Relaxed structures: NiAgCu5

In NiAgCu5, every Cu atom was replaced by Al, Rh or Pt. Each began in the structure of NiAgCu5, and the atoms and the lattice relaxed within its symmetry.

NiAgAl5 (R3m), relaxed in PBEsol:
{"group": "R3m", "cell": {"a": 2.82, "c": 46.431}, "sites": [["Ag", "3a", 0, 0, 0.7101], ["Al", "3a", 0, 0, 0.1413], ["Al", "3a", 0, 0, 0.2925], ["Al", "3a", 0, 0, 0.4248], ["Al", "3a", 0, 0, 0.5756], ["Al", "3a", 0, 0, 0.8586], ["Ni", "3a", 0, 0, 0.997]]}

NiAgRh5 (R3m), spin-polarized, relaxed in PBEsol:
{"group": "R3m", "cell": {"a": 2.677, "c": 45.768}, "sites": [["Ag", "3a", 0, 0, 0.2884], ["Ni", "3a", 0, 0, 0.0029], ["Rh", "3a", 0, 0, 0.1419], ["Rh", "3a", 0, 0, 0.4276], ["Rh", "3a", 0, 0, 0.5698], ["Rh", "3a", 0, 0, 0.7133], ["Rh", "3a", 0, 0, 0.8561]]}

NiAgPt5 (R3m), spin-polarized, relaxed in PBEsol:
{"group": "R3m", "cell": {"a": 2.746, "c": 47.148}, "sites": [["Ag", "3a", 0, 0, 0.7104], ["Ni", "3a", 0, 0, 0.9983], ["Pt", "3a", 0, 0, 0.143], ["Pt", "3a", 0, 0, 0.2893], ["Pt", "3a", 0, 0, 0.4273], ["Pt", "3a", 0, 0, 0.5736], ["Pt", "3a", 0, 0, 0.8582]]}

NiAgRh5 (R3m), held on the lattice of NiAgCu5, relaxed in r2SCAN:
{"group": "R3m", "cell": {"a": 2.599, "c": 43.825}, "sites": [["Ag", "3a", 0, 0, 0.7111], ["Ni", "3a", 0, 0, 0.9981], ["Rh", "3a", 0, 0, 0.1433], ["Rh", "3a", 0, 0, 0.2877], ["Rh", "3a", 0, 0, 0.4289], ["Rh", "3a", 0, 0, 0.5729], ["Rh", "3a", 0, 0, 0.858]]}

NiAgRh5 (R3m), held on the lattice of NiAgCu5, relaxed in PBEsol:
{"group": "R3m", "cell": {"a": 2.587, "c": 43.595}, "sites": [["Ag", "3a", 0, 0, 0.7113], ["Ni", "3a", 0, 0, 0.9982], ["Rh", "3a", 0, 0, 0.1432], ["Rh", "3a", 0, 0, 0.2876], ["Rh", "3a", 0, 0, 0.4288], ["Rh", "3a", 0, 0, 0.5729], ["Rh", "3a", 0, 0, 0.858]]}
